Relaxed structures: SrPd2As2

The amount of Ag in SrPd2As2 was varied, by putting it in place of one Pd atom in cells of 25 and 10 atoms. In each cell the atoms and the lattice relaxed.

Ag substituting for Pd in SrPd2As2 (I4/mmm), 10% Ag, relaxed in r2SCAN (VASP):
{"group": "I-4", "cell": {"a": 9.821, "c": 10.421}, "sites": [["Ag", "2c", 0, 0.5, 0.25], ["As", "4e", 0, 0, 0.3775], ["As", "8g", 0.1019, 0.2994, 0.8731], ["As", "8g", 0.1034, 0.2936, 0.1168], ["Pd", "2d", 0, 0.5, 0.75], ["Pd", "8g", 0.0971, 0.8011, 0.7491], ["Pd", "8g", 0.098, 0.7987, 0.2516], ["Sr", "2a", 0, 0, 0], ["Sr", "8g", 0.1001, 0.3003, 0.5014]]}

Ag substituting for Pd in SrPd2As2 (I4/mmm), 10% Ag, relaxed in PBE (VASP):
{"group": "I-4", "cell": {"a": 9.915, "c": 10.479}, "sites": [["Ag", "2c", 0, 0.5, 0.25], ["As", "4e", 0, 0, 0.3763], ["As", "8g", 0.1019, 0.2994, 0.872], ["As", "8g", 0.1035, 0.2934, 0.1181], ["Pd", "2d", 0, 0.5, 0.75], ["Pd", "8g", 0.0971, 0.8011, 0.7489], ["Pd", "8g", 0.098, 0.7988, 0.2518], ["Sr", "2a", 0, 0, 0], ["Sr", "8g", 0.1003, 0.3003, 0.5014]]}

Ag substituting for Pd in SrPd2As2 (I4/mmm), 25% Ag, relaxed in r2SCAN (VASP):
10
Lattice="2.1952 2.1952 5.2691 -2.1952 -2.1952 5.2691 4.4092 -4.4092 0" pbc="T T T"
Sr 0.002 -0.002 0
As 2.201 -2.141 1.266
Ag 2.209 -4.404 2.635
Pd 0.005 -2.2 2.635
Pd 4.404 -2.209 2.635
Pd 2.2 -0.005 2.635
As 0.063 -0.003 4.004
Sr 2.203 -2.203 5.269
As 0.003 -0.063 6.535
As 2.141 -2.201 9.273

Ag substituting for Pd in SrPd2As2 (I4/mmm), 25% Ag, relaxed in PBE (VASP):
10
Lattice="2.2138 2.2138 5.3006 -2.2138 -2.2138 5.3006 4.4537 -4.4537 0" pbc="T T T"
Sr 0.004 -0.004 0
As 2.225 -2.162 1.285
Ag 2.233 -4.447 2.65
Pd 0.007 -2.22 2.65
Pd 4.447 -2.233 2.65
Pd 2.22 -0.007 2.65
As 0.065 -0.002 4.015
Sr 2.223 -2.223 5.301
As 0.002 -0.065 6.586
As 2.162 -2.225 9.316

Ag substituting for Pd in SrPd2As2 (I4/mmm), 25% Ag, relaxed in PBEsol (GPAW):
10
Lattice="2.1794 2.1794 5.2162 -2.1794 -2.1794 5.2162 4.381 -4.381 0" pbc="T T T"
Sr 0.002 -0.002 0
As 2.189 -2.132 1.264
Ag 2.196 -4.375 2.608
Pd 0.006 -2.185 2.608
Pd 4.375 -2.196 2.608
Pd 2.185 -0.006 2.608
As 0.059 -0.001 3.952
Sr 2.189 -2.189 5.216
As 0.001 -0.059 6.481
As 2.132 -2.189 9.168
